Relaxed structures: Pb8SSe7

One point defect at a time was put into Pb8SSe7: Pb vacancy (site 4 of 4); S interstitial. The perfect cell has 32 atoms. Its lattice was held, and the atoms relaxed.

A neutral Pb vacancy (site 4 of 4) in Pb8SSe7 (Pmmm), 32-atom cell, spin-polarized, relaxed in r2SCAN:
31
Lattice="8.6965 0 0 0 -8.6989 0 -4.3482 0 -12.3262" pbc="T T T"
Se -2.174 0 -12.305
S 2.174 -4.349 -12.144
Pb 2.174 -4.349 -9.369
Se -0.001 -6.53 -9.267
Se 4.349 -6.53 -9.267
Se -0.001 -2.169 -9.267
Se 4.349 -2.169 -9.267
Pb -2.174 0 -9.309
Pb 2.174 0 -9.256
Pb -2.174 -4.349 -9.23
Se -2.174 -4.349 -6.298
Se 2.174 0 -6.198
Se 6.522 0 -6.16
Pb -0.015 -6.491 -6.057
Pb 4.364 -6.491 -6.057
Se 2.174 -4.349 -6.11
Pb -0.015 -2.208 -6.057
Pb 4.364 -2.208 -6.057
Se 0.018 -6.551 -3.089
Se 4.33 -6.551 -3.089
Se 0.018 -2.148 -3.089
Se 4.33 -2.148 -3.089
Pb 2.174 0 -3.059
Pb 6.522 0 -3.052
Pb 2.174 -4.349 -3.017
Pb -0.023 -6.428 -0.074
Pb 4.371 -6.428 -0.074
S 2.174 -4.349 -0.067
Pb -0.023 -2.271 -0.074
Pb 4.371 -2.271 -0.074
Se 6.522 0 -0.013

A neutral Pb vacancy (site 4 of 4) in Pb8SSe7 (Pmmm), 32-atom cell, spin-polarized, relaxed in PBEsol:
31
Lattice="8.5863 0 0 0 -8.5862 0 -4.2932 0 -12.1898" pbc="T T T"
Se -2.147 0 -12.159
S 2.147 -4.293 -12.008
Pb 2.147 -4.293 -9.25
Se 0 -6.445 -9.156
Se 4.293 -6.445 -9.156
Pb -2.147 -4.293 -9.152
Se 0 -2.141 -9.156
Se 4.293 -2.141 -9.156
Pb -2.147 0 -9.196
Pb 2.147 0 -9.162
Se -2.147 -4.293 -6.232
Se 2.147 -4.293 -6.054
Se -2.147 0 -6.097
Se 2.147 0 -6.136
Pb -0.015 -6.409 -5.997
Pb 4.308 -6.409 -5.997
Pb -0.015 -2.177 -5.997
Pb 4.308 -2.177 -5.997
Se 0.003 -6.452 -3.052
Se 4.29 -6.452 -3.052
Se 0.003 -2.134 -3.052
Se 4.29 -2.134 -3.052
Pb 2.147 -4.293 -2.985
Pb 2.147 0 -3.029
Pb 6.44 0 -3.022
Pb -0.022 -6.346 -0.077
Pb 4.315 -6.346 -0.077
Pb -0.022 -2.24 -0.077
Pb 4.315 -2.24 -0.077
S 2.147 -4.293 -0.048
Se 6.44 0 -0.007

A neutral Pb vacancy (site 4 of 4) in Pb8SSe7 (Pmmm), 32-atom cell, spin-polarized, relaxed in r2SCAN+rVV10:
31
Lattice="8.641 0 0 0 -8.6439 0 -4.3205 0 -12.2576" pbc="T T T"
Se -2.16 0 -12.233
S 2.16 -4.322 -12.09
Pb 2.16 -4.322 -9.314
Pb -2.16 0 -9.255
Se 0 -6.488 -9.208
Se 4.321 -6.488 -9.208
Pb -2.16 -4.322 -9.191
Se 0 -2.156 -9.208
Se 4.321 -2.156 -9.208
Pb 2.16 0 -9.208
Se -2.16 -4.322 -6.249
Se 2.16 0 -6.162
Se 2.16 -4.322 -6.086
Se -2.16 0 -6.13
Pb -0.017 -6.45 -6.025
Pb 4.337 -6.45 -6.025
Pb -0.017 -2.194 -6.025
Pb 4.337 -2.194 -6.025
Se -0.001 -6.491 -3.07
Se 4.321 -6.491 -3.07
Se -0.001 -2.153 -3.07
Se 4.321 -2.153 -3.07
Pb 2.16 -4.322 -3
Pb 2.16 0 -3.042
Pb 6.481 0 -3.035
Pb -0.024 -6.388 -0.081
Pb 4.344 -6.388 -0.081
S 2.16 -4.322 -0.053
Pb -0.024 -2.256 -0.081
Pb 4.344 -2.256 -0.081
Se 6.481 0 -0.008

A neutral S interstitial in Pb8SSe7 (Pmmm), 32-atom cell, relaxed in r2SCAN:
33
Lattice="8.6965 0 0 0 -8.6989 0 -4.3482 0 -12.3262" pbc="T T T"
Pb -4.256 -2.295 -12.256
Pb -0.092 -2.295 -12.256
Se -2.174 -8.667 -12.227
Pb -4.201 -6.338 -12.196
Pb -0.147 -6.338 -12.196
S -2.174 -4.277 -12.201
S 2.174 -4.335 -12.239
S 2.174 -0.839 -11.414
Pb 2.174 -4.333 -9.294
Se 0.047 -6.585 -9.185
Se 4.301 -6.585 -9.185
Pb -2.174 -0.027 -9.241
Pb -2.174 -4.318 -9.088
Se -0.051 -2.277 -9.119
Se 4.399 -2.277 -9.119
Pb 2.174 -8.589 -8.824
Se -2.174 -8.68 -6.278
Pb -0.006 -6.502 -6.053
Pb 4.354 -6.502 -6.053
Se 2.174 -4.341 -6.095
Pb 0.008 -2.199 -6.088
Pb 4.341 -2.199 -6.088
Se 6.522 -4.365 -6.032
Se 2.174 -0.024 -5.855
Pb 6.522 -0.14 -3.341
Pb 2.174 -4.383 -3.073
Se 0.036 -6.448 -3.038
Se 4.312 -6.448 -3.038
Se -0.036 -2.14 -2.996
Se 4.384 -2.14 -2.996
Pb 2.174 -8.674 -2.91
Pb 6.522 -4.367 -2.883
Se 6.522 -7.953 -0.591

A neutral S interstitial in Pb8SSe7 (Pmmm), 32-atom cell, relaxed in PBEsol:
33
Lattice="8.5863 0 0 0 -8.5862 0 -4.2932 0 -12.1898" pbc="T T T"
Se -2.147 -8.555 -12.092
Pb -4.159 -6.249 -12.061
Pb -0.134 -6.249 -12.061
S 2.147 -4.284 -12.11
S -2.147 -4.219 -12.076
Pb -4.203 -2.252 -12.137
Pb -0.09 -2.252 -12.137
S 2.147 -0.844 -11.25
Pb 2.147 -4.276 -9.185
Pb -2.147 -0.029 -9.152
Se 0.023 -6.477 -9.057
Se 4.271 -6.477 -9.057
Pb -2.147 -4.257 -8.993
Se -0.025 -2.219 -9.028
Se 4.318 -2.219 -9.028
Pb 2.147 -8.471 -8.698
Se -2.147 -8.577 -6.222
Pb -0.004 -6.418 -5.988
Pb 4.297 -6.418 -5.988
Se 2.147 -4.296 -6.038
Se 6.44 -4.303 -5.964
Pb 0.005 -2.168 -6.028
Pb 4.288 -2.168 -6.028
Se 2.147 -0.021 -5.777
Pb 6.44 -0.141 -3.329
Se 0.004 -6.397 -2.981
Se 4.289 -6.397 -2.981
Pb 2.147 -4.332 -3.03
Se -0.009 -2.136 -2.979
Se 4.302 -2.136 -2.979
Pb 2.147 -8.556 -2.863
Pb 6.44 -4.306 -2.854
Se 6.44 -7.868 -0.604

A neutral S interstitial in Pb8SSe7 (Pmmm), 32-atom cell, relaxed in r2SCAN+rVV10:
33
Lattice="8.641 0 0 0 -8.6439 0 -4.3205 0 -12.2576" pbc="T T T"
Se -2.16 -8.61 -12.156
S 2.16 -4.308 -12.175
Pb -4.231 -2.271 -12.192
Pb -0.089 -2.271 -12.192
Pb -4.182 -6.295 -12.131
Pb -0.139 -6.295 -12.131
S -2.16 -4.245 -12.141
S 2.16 -0.832 -11.327
Pb 2.16 -4.307 -9.236
Pb -2.16 -0.032 -9.196
Se 0.046 -6.541 -9.13
Se 4.274 -6.541 -9.13
Se -0.049 -2.258 -9.074
Se 4.37 -2.258 -9.074
Pb -2.16 -4.304 -9.042
Pb 2.16 -8.545 -8.753
Se -2.16 -8.626 -6.253
Se 2.16 -4.314 -6.065
Pb 0.004 -2.185 -6.055
Pb 4.316 -2.185 -6.055
Pb -0.002 -6.462 -6.022
Pb 4.322 -6.462 -6.022
Se 6.481 -4.336 -5.999
Se 2.16 -0.021 -5.806
Pb 6.481 -0.127 -3.337
Se 0.028 -6.417 -3.017
Se 4.293 -6.417 -3.017
Pb 2.16 -4.346 -3.045
Se -0.03 -2.133 -2.988
Se 4.351 -2.133 -2.988
Pb 2.16 -8.616 -2.883
Pb 6.481 -4.337 -2.869
Se 6.481 -7.916 -0.596
